Relaxed structures from a DFT study of Mn on Al's site in AlN (P63mc)

They can include metastable forms and reference structures, such as a clean host or a free molecule. Learned potentials proposed many of the starting structures, and made any amorphous part.

A periodic cell (Al31MnN32, charge +4), relaxed in r2SCAN:
64
Lattice="7.7677 2.6908 -4.9791 -1.5535 8.0724 -4.9791 7.7677 2.6908 4.9791" pbc="T T T"
N 4.663 9.863 -8.052
N 7.759 9.869 -8.056
Al 6.216 8.964 -7.446
N 4.657 6.281 -5.576
N 3.097 8.968 -5.561
N 6.222 8.956 -5.552
N 9.299 8.963 -5.563
N 10.868 11.681 -5.563
N 7.774 6.129 -5.5
Mn 7.766 4.48 -4.976
Al 3.097 7.181 -4.96
Al 4.663 9.86 -4.976
Al 7.761 9.862 -4.967
Al 10.866 9.871 -4.975
Al 4.599 4.538 -4.945
Al 6.136 7.201 -4.944
Al 9.397 7.212 -4.943
Al 12.433 12.473 -4.943
N 7.764 4.486 -3.247
N 1.545 4.482 -3.062
N 4.662 4.49 -3.076
N 10.867 4.49 -3.077
N 3.106 7.176 -3.065
N 6.209 7.17 -3.076
N 9.325 7.174 -3.072
N 12.433 7.168 -3.054
N 4.657 9.876 -3.061
N 7.763 9.876 -3.05
N 10.874 9.866 -3.082
N 13.991 9.865 -3.054
Al 6.131 3.54 -2.462
Al 9.401 3.541 -2.46
Al 3.098 3.587 -2.489
Al 1.562 6.277 -2.484
Al 4.65 6.284 -2.464
Al 10.88 6.278 -2.467
Al 7.766 6.374 -2.461
Al 3.112 8.962 -2.484
Al 6.209 8.976 -2.489
Al 9.329 8.988 -2.482
Al 12.422 8.973 -2.495
Al 10.862 11.643 -2.482
N 3.113 3.594 -0.591
N 6.224 3.588 -0.596
N 9.316 3.59 -0.593
N 4.655 6.28 -0.571
N 7.772 6.269 -0.595
N 10.889 6.278 -0.573
N 6.21 8.96 -0.59
N 9.317 8.979 -0.582
N 1.42 0.973 -0.526
N 14.11 6.346 -0.526
Al 3.177 1.847 0.035
Al 4.671 4.497 0.01
Al 7.77 4.483 -0.011
Al 10.874 4.491 0.012
Al 6.206 7.159 0.009
Al 9.328 7.177 0.002
Al 7.756 9.778 0.035
N 7.764 4.486 1.887
N 10.864 4.483 1.929
Al 6.222 3.593 2.401
Al 9.308 3.595 2.396
Al 7.768 6.269 2.396

A periodic cell (Al31MnN32, charge +4, atomic moments summing to 1.8 μB), relaxed in r2SCAN:
64
Lattice="7.7677 2.6908 -4.9791 -1.5535 8.0724 -4.9791 7.7677 2.6908 4.9791" pbc="T T T"
N 7.764 9.86 -8.05
N 4.662 9.861 -8.044
Al 6.218 8.961 -7.453
N 4.651 6.284 -5.558
N 3.09 8.971 -5.552
N 6.22 8.953 -5.553
N 9.31 8.958 -5.554
N 10.877 11.674 -5.552
N 7.785 6.178 -5.521
Mn 7.767 4.489 -4.979
Al 3.094 7.183 -4.973
Al 4.664 9.863 -4.981
Al 7.76 9.866 -4.976
Al 10.867 9.87 -4.981
Al 4.614 4.53 -4.949
Al 6.153 7.193 -4.95
Al 9.381 7.194 -4.943
Al 12.443 12.494 -4.947
N 7.772 4.483 -3.201
N 1.544 4.479 -3.063
N 4.659 4.49 -3.069
N 10.876 4.49 -3.067
N 3.105 7.176 -3.054
N 6.206 7.176 -3.071
N 9.327 7.177 -3.062
N 12.434 7.173 -3.053
N 4.658 9.876 -3.061
N 7.764 9.872 -3.061
N 10.875 9.866 -3.067
N 13.985 9.863 -3.058
Al 3.097 3.584 -2.489
Al 6.152 3.553 -2.472
Al 9.38 3.55 -2.48
Al 1.55 6.271 -2.488
Al 4.656 6.282 -2.473
Al 7.762 6.349 -2.476
Al 10.882 6.279 -2.471
Al 3.111 8.974 -2.486
Al 6.211 8.978 -2.489
Al 9.318 8.983 -2.488
Al 12.427 8.971 -2.493
Al 10.86 11.655 -2.488
N 1.46 0.958 -0.562
N 3.114 3.591 -0.583
N 6.223 3.587 -0.599
N 9.316 3.589 -0.6
N 4.655 6.279 -0.565
N 7.771 6.269 -0.602
N 10.89 6.28 -0.57
N 6.215 8.96 -0.585
N 9.311 8.984 -0.573
N 14.074 6.32 -0.526
Al 3.148 1.837 0.037
Al 4.673 4.489 0.009
Al 7.77 4.482 -0.011
Al 10.869 4.488 0.003
Al 6.216 7.162 0.005
Al 9.322 7.173 -0.004
Al 7.749 9.809 0.033
N 7.764 4.485 1.886
N 10.865 4.483 1.92
Al 6.225 3.596 2.415
Al 9.305 3.593 2.418
Al 7.763 6.264 2.413

A periodic cell (Al31MnN32, charge +2, atomic moments summing to 1.9 μB), relaxed in r2SCAN:
64
Lattice="7.7677 2.6908 -4.9791 -1.5535 8.0724 -4.9791 7.7677 2.6908 4.9791" pbc="T T T"
N 4.659 9.858 -8.046
N 7.763 9.862 -8.049
Al 6.215 8.96 -7.452
N 4.651 6.283 -5.564
N 3.09 8.971 -5.559
N 6.217 8.956 -5.556
N 9.308 8.96 -5.56
N 10.876 11.675 -5.56
N 7.769 6.209 -5.538
Mn 7.768 4.484 -4.984
Al 3.095 7.182 -4.963
Al 4.658 9.862 -4.977
Al 7.763 9.864 -4.971
Al 10.871 9.867 -4.969
Al 4.624 4.524 -4.948
Al 6.161 7.187 -4.947
Al 9.371 7.192 -4.946
Al 12.439 12.504 -4.946
N 7.766 4.485 -3.163
N 1.547 4.481 -3.069
N 4.656 4.488 -3.07
N 10.876 4.49 -3.07
N 3.103 7.177 -3.066
N 6.208 7.177 -3.07
N 9.327 7.18 -3.066
N 12.435 7.173 -3.064
N 4.66 9.873 -3.069
N 7.764 9.874 -3.063
N 10.873 9.867 -3.074
N 13.987 9.861 -3.064
Al 3.102 3.587 -2.482
Al 6.167 3.559 -2.485
Al 9.368 3.56 -2.483
Al 1.557 6.274 -2.48
Al 4.652 6.283 -2.47
Al 7.768 6.332 -2.484
Al 10.883 6.282 -2.473
Al 3.112 8.967 -2.481
Al 6.211 8.973 -2.483
Al 9.325 8.982 -2.48
Al 12.422 8.972 -2.487
Al 10.865 11.65 -2.48
N 1.492 0.931 -0.56
N 3.114 3.594 -0.584
N 6.223 3.587 -0.602
N 9.316 3.59 -0.599
N 4.657 6.28 -0.576
N 7.772 6.269 -0.601
N 10.888 6.281 -0.576
N 14.042 6.311 -0.559
N 6.211 8.959 -0.584
N 9.31 8.982 -0.58
Al 3.142 1.834 0.032
Al 4.669 4.494 0.005
Al 7.768 4.483 -0.007
Al 10.873 4.488 0.008
Al 6.21 7.162 0.005
Al 9.323 7.178 0.002
Al 7.75 9.814 0.031
N 7.767 4.485 1.891
N 10.865 4.483 1.916
Al 6.222 3.591 2.437
Al 9.312 3.592 2.438
Al 7.768 6.27 2.437

A periodic cell (Al31MnN32, atomic moments summing to 3.7 μB), relaxed in r2SCAN:
64
Lattice="7.7677 2.6908 -4.9791 -1.5535 8.0724 -4.9791 7.7677 2.6908 4.9791" pbc="T T T"
N 4.658 9.862 -8.052
N 7.768 9.859 -8.049
Al 3.107 8.966 -7.46
Al 6.213 8.969 -7.459
N 4.658 6.279 -5.562
N 7.765 6.384 -5.569
N 3.124 8.97 -5.563
N 6.209 8.988 -5.563
N 9.328 8.984 -5.565
N 10.864 11.646 -5.564
Mn 7.772 4.482 -4.98
Al 3.104 7.176 -4.976
Al 6.199 7.196 -4.971
Al 9.331 7.195 -4.971
Al 4.663 9.874 -4.974
Al 7.768 9.867 -4.977
Al 10.874 9.866 -4.969
Al 12.416 12.538 -4.971
N 1.551 4.484 -3.075
N 4.65 4.487 -3.071
N 7.768 4.484 -3.059
N 10.881 4.487 -3.069
N 3.106 7.175 -3.077
N 6.206 7.182 -3.071
N 9.323 7.179 -3.072
N 12.424 7.177 -3.078
N 4.659 9.868 -3.075
N 7.768 9.864 -3.076
N 10.876 9.865 -3.069
N 13.978 9.868 -3.077
Al -0.003 3.604 -2.477
Al 3.101 3.585 -2.482
Al 6.191 3.576 -2.49
Al 9.343 3.575 -2.486
Al 1.558 6.277 -2.482
Al 4.657 6.28 -2.483
Al 7.766 6.303 -2.49
Al 10.874 6.279 -2.48
Al 3.11 8.966 -2.482
Al 6.213 8.975 -2.482
Al 9.324 8.97 -2.482
Al 12.429 8.969 -2.481
N 1.646 0.843 -0.586
N 3.108 3.589 -0.583
N 6.215 3.596 -0.588
N 9.313 3.591 -0.586
N 13.888 6.227 -0.59
N 4.658 6.279 -0.584
N 7.76 6.272 -0.588
N 10.855 6.273 -0.584
N 6.213 8.967 -0.583
N 9.328 8.952 -0.585
Al 3.13 1.797 0.011
Al 4.657 4.49 0.002
Al 7.764 4.486 0.021
Al 10.873 4.483 0.003
Al 6.207 7.175 0.002
Al 9.315 7.168 0.005
Al 12.402 7.177 0.008
Al 7.777 9.844 0.011
N 7.766 4.485 1.938
N 10.877 4.485 1.904
Al 6.198 3.581 2.501
Al 9.335 3.579 2.498

A periodic cell (Al31MnN32, charge -2, atomic moments summing to 3.9 μB), relaxed in r2SCAN:
64
Lattice="7.7677 2.6908 -4.9791 -1.5535 8.0724 -4.9791 7.7677 2.6908 4.9791" pbc="T T T"
N 4.645 9.866 -8.047
N 7.77 9.856 -8.044
Al 6.201 8.976 -7.461
Al 3.09 8.982 -7.436
N 7.697 6.484 -5.678
N 4.631 6.294 -5.563
N 6.176 9.007 -5.568
N 10.883 11.627 -5.555
N 9.338 8.931 -5.548
N 3.082 8.994 -5.539
Al 3.08 7.197 -4.971
Al 6.187 7.203 -4.987
Al 7.776 9.828 -4.987
Al 10.864 9.846 -4.966
Al 4.628 9.881 -4.962
Al 12.423 12.577 -4.977
Mn 7.982 4.607 -4.906
Al 9.3 7.041 -4.949
N 1.56 4.482 -3.098
N 4.663 4.491 -3.09
N 3.104 7.168 -3.068
N 6.211 7.177 -3.076
N 12.418 7.189 -3.079
N 7.764 9.838 -3.104
N 4.665 9.86 -3.072
N 10.866 9.878 -3.063
N 13.948 9.883 -3.104
N 10.902 4.473 -3.026
N 9.326 7.196 -3.033
N 7.756 4.47 -2.842
Al 3.114 3.593 -2.504
Al 6.203 3.585 -2.467
Al 9.327 3.59 -2.463
Al 1.554 6.255 -2.461
Al 4.663 6.272 -2.491
Al 7.778 6.271 -2.473
Al 10.872 6.275 -2.477
Al 3.122 8.961 -2.47
Al 6.217 8.971 -2.487
Al 9.317 8.975 -2.475
Al 12.419 8.977 -2.479
N 1.699 0.744 -0.697
N 3.159 3.62 -0.633
N 6.193 3.587 -0.56
N 9.347 3.559 -0.556
N 13.879 6.222 -0.623
N 4.661 6.284 -0.593
N 7.76 6.296 -0.561
N 10.864 6.27 -0.585
N 9.332 8.943 -0.579
N 6.209 8.963 -0.588
Al 2.986 1.847 0.034
Al 4.661 4.495 0.005
Al 7.77 4.476 -0.035
Al 10.892 4.476 -0.006
Al 6.203 7.183 -0.004
Al 9.325 7.166 -0.002
Al 12.442 7.172 -0.011
Al 7.776 9.843 0.001
N 7.767 4.486 1.876
N 10.882 4.495 1.88
Al 6.217 3.593 2.518
Al 9.327 3.57 2.462
Al 7.75 6.293 2.465

A periodic cell (Al31MnN32, charge -4, atomic moments summing to 2.5 μB), relaxed in r2SCAN:
64
Lattice="7.7677 2.6908 -4.9791 -1.5535 8.0724 -4.9791 7.7677 2.6908 4.9791" pbc="T T T"
N 4.64 9.845 -8.036
N 7.775 9.828 -8.033
Al 6.208 8.932 -7.435
Al 3.081 8.987 -7.42
N 7.755 6.505 -5.926
N 4.593 6.326 -5.604
N 10.891 11.618 -5.55
N 6.189 8.941 -5.541
N 9.33 8.915 -5.536
N 3.057 8.999 -5.526
Al -0.012 7.197 -4.966
Al 3.078 7.202 -4.965
Al 4.643 9.838 -4.962
Al 7.769 9.8 -4.972
Al 10.852 9.832 -4.962
Al 12.435 12.571 -4.968
Al 4.831 4.553 -4.943
Al 6.287 6.965 -4.895
Al 9.229 6.957 -4.886
Mn 7.763 4.925 -4.719
N 1.589 4.491 -3.185
N 13.931 9.884 -3.188
N 3.085 7.165 -3.058
N 12.444 7.196 -3.086
N 4.654 9.872 -3.079
N 7.762 9.861 -3.083
N 10.861 9.905 -3.071
N 4.646 4.477 -3.04
N 10.905 4.478 -3.014
N 6.138 7.255 -2.957
N 9.41 7.253 -2.949
N 7.776 4.361 -2.745
Al 7.778 6.244 -2.66
Al 3.087 3.594 -2.496
Al 6.191 3.561 -2.454
Al 1.545 6.217 -2.453
Al 4.651 6.273 -2.476
Al 3.129 8.961 -2.466
Al 6.204 9.011 -2.463
Al 9.323 9.009 -2.455
Al 12.421 8.992 -2.499
Al 9.355 3.549 -2.447
Al 10.914 6.293 -2.44
N 13.918 6.182 -0.654
N 1.617 0.808 -0.649
N 3.135 3.616 -0.62
N 6.175 3.553 -0.555
N 4.641 6.264 -0.586
N 7.78 6.291 -0.612
N 10.94 6.281 -0.559
N 6.214 8.985 -0.574
N 9.312 8.989 -0.571
N 9.387 3.536 -0.549
Al 7.78 4.462 -0.131
Al 6.211 7.179 -0.085
Al 9.356 7.178 -0.084
Al 4.648 4.475 0.005
Al 10.908 4.488 0.009
Al 2.937 1.861 0.05
N 7.77 4.462 1.79
N 10.872 4.492 1.899
Al 7.76 6.286 2.286
Al 6.239 3.601 2.503
Al 9.296 3.595 2.504

A periodic cell (Al31MnN32, charge -4, atomic moments summing to 3.6 μB), relaxed in r2SCAN:
64
Lattice="7.7677 2.6908 -4.9791 -1.5535 8.0724 -4.9791 7.7677 2.6908 4.9791" pbc="T T T"
N 4.636 9.865 -8.054
N 7.773 9.836 -8.048
Al 6.202 8.947 -7.462
Al 3.092 8.986 -7.438
N 7.778 6.36 -5.994
N 4.652 6.331 -5.58
N 6.166 8.968 -5.585
N 9.362 8.951 -5.583
N 10.89 11.628 -5.553
N 3.09 8.989 -5.545
Al 0 7.21 -4.971
Al 3.119 7.19 -4.972
Al 10.86 9.844 -4.96
Al 4.654 9.851 -4.967
Al 12.431 12.577 -4.975
Al 4.812 4.555 -4.926
Al 6.412 7.046 -4.878
Al 9.079 7.119 -4.884
Al 7.767 9.719 -4.931
Mn 7.683 4.805 -4.77
N 1.588 4.503 -3.196
N 13.928 9.897 -3.204
N 3.083 7.175 -3.073
N 12.454 7.195 -3.075
N 4.653 9.871 -3.08
N 10.871 9.899 -3.067
N 4.619 4.474 -3.015
N 10.893 4.479 -3.039
N 7.767 9.876 -3.034
N 6.103 7.232 -2.903
N 9.452 7.227 -2.924
N 7.788 4.385 -2.712
Al 7.78 6.282 -2.677
Al 3.051 3.597 -2.453
Al 6.186 3.578 -2.453
Al 1.547 6.235 -2.485
Al 4.623 6.269 -2.456
Al 3.124 8.961 -2.471
Al 6.205 8.997 -2.462
Al 9.332 8.992 -2.452
Al 12.444 8.992 -2.48
Al 9.359 3.536 -2.423
Al 10.94 6.284 -2.424
N 13.909 6.193 -0.656
N 1.63 0.858 -0.605
N 6.137 3.56 -0.557
N 4.626 6.255 -0.569
N 7.782 6.295 -0.606
N 6.218 9.003 -0.573
N 9.331 8.997 -0.568
N 9.395 3.497 -0.534
N 3.036 3.605 -0.55
N 10.945 6.264 -0.544
Al 7.778 4.445 -0.171
Al 6.206 7.181 -0.106
Al 9.362 7.178 -0.094
Al 3.053 1.816 0.025
Al 4.602 4.471 0.021
Al 10.898 4.475 0.03
N 7.773 4.438 1.753
N 10.871 4.496 1.924
Al 7.757 6.27 2.213
Al 6.247 3.606 2.488
Al 9.291 3.612 2.522

A periodic cell (Al31MnN32, charge -3, atomic moments summing to 3.1 μB), relaxed in r2SCAN:
64
Lattice="7.7677 2.6908 -4.9791 -1.5535 8.0724 -4.9791 7.7677 2.6908 4.9791" pbc="T T T"
N 7.783 9.796 -8.016
N 4.644 9.869 -8.035
Al 6.203 8.97 -7.452
Al 3.075 8.987 -7.435
N 4.629 6.296 -5.552
N 7.707 6.405 -5.638
N 6.168 8.992 -5.567
N 9.349 8.915 -5.541
N 3.068 8.99 -5.534
N 10.902 11.618 -5.547
Al -0.004 7.237 -4.958
Al 3.075 7.201 -4.963
Al 6.208 7.181 -4.985
Al 7.778 9.835 -5.038
Al 10.868 9.841 -4.959
Al 4.618 9.869 -4.952
Al 12.434 12.588 -4.967
Al 9.29 7.013 -4.937
Mn 8.143 4.399 -4.731
N 7.767 9.832 -3.155
N 1.558 4.466 -3.084
N 4.642 4.493 -3.085
N 3.109 7.167 -3.059
N 6.199 7.201 -3.074
N 12.422 7.205 -3.069
N 4.682 9.864 -3.066
N 10.865 9.881 -3.055
N 13.947 9.875 -3.084
N 10.968 4.504 -2.983
N 9.326 7.206 -3.025
N 7.666 4.533 -2.721
Al 9.295 3.618 -2.625
Al 3.104 3.576 -2.5
Al 4.669 6.272 -2.483
Al 7.758 6.315 -2.459
Al 10.882 6.288 -2.467
Al 3.146 8.965 -2.455
Al 6.231 8.99 -2.486
Al 9.306 8.992 -2.471
Al 12.416 8.983 -2.467
Al 6.165 3.586 -2.444
Al 1.562 6.237 -2.449
N 1.718 0.752 -0.864
N 3.15 3.608 -0.625
N 9.35 3.56 -0.622
N 13.881 6.227 -0.621
N 4.671 6.282 -0.583
N 7.759 6.338 -0.551
N 10.858 6.294 -0.581
N 6.22 8.979 -0.582
N 9.318 8.964 -0.57
N 6.162 3.568 -0.545
Al 7.763 4.486 -0.131
Al 10.89 4.477 -0.064
Al 4.648 4.488 0.02
Al 6.207 7.2 0.015
Al 9.32 7.187 0.014
Al 12.446 7.172 -0.006
Al 2.924 1.83 0.072
N 7.751 4.495 1.808
N 10.899 4.504 1.822
Al 9.321 3.585 2.339
Al 6.232 3.603 2.518
Al 7.75 6.266 2.494

A periodic cell (Al31MnN32, charge -1, atomic moments summing to 4.5 μB), relaxed in r2SCAN:
64
Lattice="7.7677 2.6908 -4.9791 -1.5535 8.0724 -4.9791 7.7677 2.6908 4.9791" pbc="T T T"
N 4.657 9.868 -8.053
N 7.771 9.864 -8.049
Al 3.108 8.971 -7.46
Al 6.212 8.975 -7.462
N 4.659 6.279 -5.561
N 7.763 6.433 -5.617
N 3.131 8.967 -5.564
N 6.205 8.994 -5.567
N 9.335 8.985 -5.565
N 10.867 11.639 -5.565
Mn 7.769 4.483 -4.956
Al 0.014 7.17 -4.978
Al 3.106 7.176 -4.978
Al 6.214 7.193 -4.978
Al 9.314 7.186 -4.979
Al 4.66 9.872 -4.969
Al 7.771 9.861 -4.975
Al 10.875 9.865 -4.97
Al 12.414 12.556 -4.979
N 1.562 4.489 -3.08
N 4.655 4.484 -3.071
N 10.879 4.482 -3.071
N 3.108 7.174 -3.078
N 6.211 7.179 -3.071
N 9.317 7.177 -3.074
N 12.412 7.184 -3.083
N 4.661 9.856 -3.08
N 7.767 9.852 -3.084
N 10.873 9.867 -3.069
N 13.965 9.875 -3.082
N 7.767 4.485 -2.888
Al -0.003 3.599 -2.487
Al 3.104 3.585 -2.483
Al 6.21 3.587 -2.464
Al 9.324 3.586 -2.462
Al 1.556 6.276 -2.482
Al 4.663 6.276 -2.488
Al 7.766 6.281 -2.463
Al 10.868 6.276 -2.483
Al 3.11 8.967 -2.482
Al 6.214 8.971 -2.483
Al 9.32 8.966 -2.481
Al 12.428 8.969 -2.48
N 1.69 0.817 -0.639
N 3.104 3.587 -0.584
N 6.192 3.586 -0.561
N 9.334 3.579 -0.56
N 13.846 6.204 -0.638
N 4.658 6.279 -0.588
N 7.758 6.298 -0.56
N 10.849 6.273 -0.588
N 9.335 8.949 -0.585
N 6.213 8.972 -0.584
Al 3.118 1.784 0.001
Al 4.649 4.488 0.007
Al 7.763 4.487 -0.014
Al 10.88 4.483 0.004
Al 6.205 7.183 0.007
Al 9.316 7.172 0.01
Al 12.413 7.166 0
N 7.766 4.486 1.898
N 10.886 4.491 1.895
Al 6.202 3.584 2.491
Al 9.331 3.581 2.489

A periodic cell (Al31MnN32, charge +1, atomic moments summing to 2.8 μB), relaxed in r2SCAN:
64
Lattice="7.7677 2.6908 -4.9791 -1.5535 8.0724 -4.9791 7.7677 2.6908 4.9791" pbc="T T T"
N 4.662 9.866 -8.051
N 7.769 9.857 -8.049
Al 3.106 8.965 -7.461
Al 6.215 8.967 -7.457
N 4.646 6.286 -5.564
N 3.121 8.971 -5.561
N 6.214 8.971 -5.559
N 9.314 8.963 -5.562
N 10.876 11.668 -5.562
N 7.729 6.279 -5.548
Al 4.62 4.515 -4.956
Mn 7.784 4.473 -5.013
Al 0.012 7.137 -4.958
Al 3.097 7.181 -4.969
Al 6.167 7.193 -4.956
Al 9.343 7.181 -4.957
Al 4.665 9.873 -4.973
Al 7.765 9.867 -4.975
Al 10.871 9.867 -4.967
Al 12.433 12.534 -4.957
N 1.543 4.476 -3.065
N 4.651 4.491 -3.067
N 7.771 4.482 -3.128
N 10.883 4.488 -3.069
N 3.101 7.178 -3.069
N 6.203 7.18 -3.067
N 9.321 7.173 -3.071
N 12.428 7.177 -3.073
N 4.662 9.878 -3.065
N 7.768 9.867 -3.071
N 10.871 9.868 -3.072
N 13.979 9.865 -3.072
Al 3.101 3.583 -2.48
Al 6.183 3.574 -2.488
Al 9.352 3.569 -2.496
Al 1.555 6.272 -2.481
Al 4.65 6.284 -2.473
Al 7.763 6.31 -2.488
Al 10.877 6.278 -2.478
Al 3.113 8.97 -2.481
Al 6.215 8.976 -2.481
Al 9.324 8.971 -2.482
Al 12.421 8.972 -2.485
N 1.606 0.868 -0.565
N 3.106 3.584 -0.582
N 6.219 3.596 -0.593
N 9.316 3.59 -0.601
N 4.655 6.282 -0.579
N 7.762 6.269 -0.593
N 10.871 6.277 -0.58
N 13.957 6.311 -0.569
N 6.216 8.972 -0.582
N 9.326 8.956 -0.583
Al 3.146 1.803 0.022
Al 4.657 4.493 0.003
Al 7.77 4.482 0.008
Al 10.872 4.486 0.004
Al 6.205 7.174 0.003
Al 9.317 7.168 0.006
N 7.772 4.481 1.919
N 10.874 4.484 1.907
Al 6.209 3.597 2.471
Al 9.334 3.58 2.479
Al 7.757 6.277 2.47

A periodic cell (Al31MnN32, charge +3, atomic moments summing to 1.2 μB), relaxed in r2SCAN:
64
Lattice="7.7677 2.6908 -4.9791 -1.5535 8.0724 -4.9791 7.7677 2.6908 4.9791" pbc="T T T"
N 4.659 9.862 -8.043
N 7.761 9.865 -8.047
Al 6.213 8.963 -7.451
N 4.653 6.282 -5.56
N 3.09 8.967 -5.555
N 6.219 8.957 -5.553
N 9.309 8.961 -5.555
N 10.875 11.674 -5.555
N 7.772 6.208 -5.531
Al 4.63 4.517 -4.953
Mn 7.764 4.484 -4.99
Al 3.097 7.178 -4.972
Al 6.168 7.188 -4.951
Al 4.66 9.864 -4.98
Al 7.761 9.868 -4.973
Al 10.871 9.868 -4.979
Al 9.371 7.19 -4.947
Al 12.44 12.505 -4.946
N 7.765 4.487 -3.176
N 1.547 4.483 -3.064
N 4.659 4.49 -3.068
N 10.873 4.489 -3.068
N 3.105 7.177 -3.059
N 6.21 7.174 -3.069
N 9.325 7.177 -3.065
N 12.433 7.173 -3.061
N 4.658 9.873 -3.066
N 7.763 9.873 -3.061
N 10.873 9.867 -3.069
N 13.984 9.864 -3.06
Al 3.102 3.591 -2.488
Al 6.17 3.564 -2.48
Al 9.362 3.563 -2.484
Al 1.551 6.274 -2.487
Al 4.657 6.28 -2.475
Al 7.767 6.327 -2.478
Al 10.881 6.281 -2.476
Al 3.11 8.973 -2.489
Al 6.21 8.972 -2.486
Al 9.32 8.977 -2.487
Al 12.426 8.969 -2.493
Al 10.866 11.657 -2.488
N 1.483 0.935 -0.555
N 3.112 3.589 -0.582
N 6.224 3.587 -0.596
N 9.316 3.591 -0.598
N 4.659 6.279 -0.57
N 7.774 6.271 -0.597
N 10.889 6.28 -0.574
N 14.049 6.308 -0.555
N 6.214 8.961 -0.583
N 9.312 8.981 -0.577
Al 3.137 1.828 0.026
Al 4.668 4.487 -0.001
Al 7.769 4.485 -0.004
Al 10.869 4.489 0.003
Al 6.217 7.164 0.006
Al 9.323 7.173 0.003
Al 7.752 9.818 0.03
N 7.765 4.486 1.897
N 10.866 4.486 1.92
Al 6.221 3.592 2.433
Al 9.311 3.593 2.432
Al 7.765 6.269 2.444

A periodic cell (Al31MnN32, charge +3, atomic moments summing to 2.7 μB), relaxed in r2SCAN:
64
Lattice="7.7677 2.6908 -4.9791 -1.5535 8.0724 -4.9791 7.7677 2.6908 4.9791" pbc="T T T"
N 4.659 9.858 -8.043
N 7.763 9.861 -8.047
Al 6.214 8.96 -7.455
N 4.652 6.283 -5.555
N 3.09 8.969 -5.552
N 6.218 8.953 -5.552
N 9.31 8.96 -5.553
N 10.877 11.673 -5.553
N 7.77 6.21 -5.538
Mn 7.767 4.484 -4.986
Al 3.095 7.181 -4.972
Al 4.662 9.866 -4.981
Al 7.759 9.868 -4.975
Al 10.869 9.868 -4.978
Al 4.63 4.519 -4.949
Al 6.169 7.185 -4.949
Al 9.368 7.187 -4.949
Al 12.442 12.509 -4.949
N 7.767 4.485 -3.166
N 1.547 4.482 -3.066
N 4.656 4.489 -3.065
N 10.876 4.491 -3.067
N 3.104 7.177 -3.055
N 6.207 7.176 -3.065
N 9.327 7.18 -3.063
N 12.434 7.174 -3.061
N 4.659 9.872 -3.067
N 7.764 9.873 -3.061
N 10.873 9.867 -3.064
N 13.985 9.862 -3.061
Al 3.101 3.588 -2.486
Al 6.172 3.561 -2.485
Al 9.364 3.562 -2.485
Al 1.55 6.271 -2.487
Al 4.657 6.28 -2.475
Al 7.768 6.327 -2.485
Al 10.882 6.283 -2.476
Al 3.111 8.975 -2.487
Al 6.21 8.973 -2.486
Al 9.317 8.978 -2.487
Al 12.428 8.969 -2.493
Al 10.865 11.658 -2.488
N 1.493 0.931 -0.559
N 3.113 3.592 -0.58
N 6.223 3.587 -0.601
N 9.317 3.59 -0.597
N 4.656 6.28 -0.567
N 7.772 6.27 -0.601
N 10.891 6.282 -0.572
N 14.041 6.31 -0.559
N 6.212 8.96 -0.581
N 9.312 8.983 -0.573
Al 3.134 1.832 0.028
Al 4.67 4.487 0.001
Al 7.768 4.484 -0.007
Al 10.868 4.49 0.004
Al 6.216 7.164 0.002
Al 9.321 7.174 -0.002
Al 7.747 9.821 0.028
N 7.767 4.485 1.892
N 10.867 4.484 1.918
Al 6.224 3.593 2.435
Al 9.31 3.593 2.437
Al 7.768 6.267 2.435
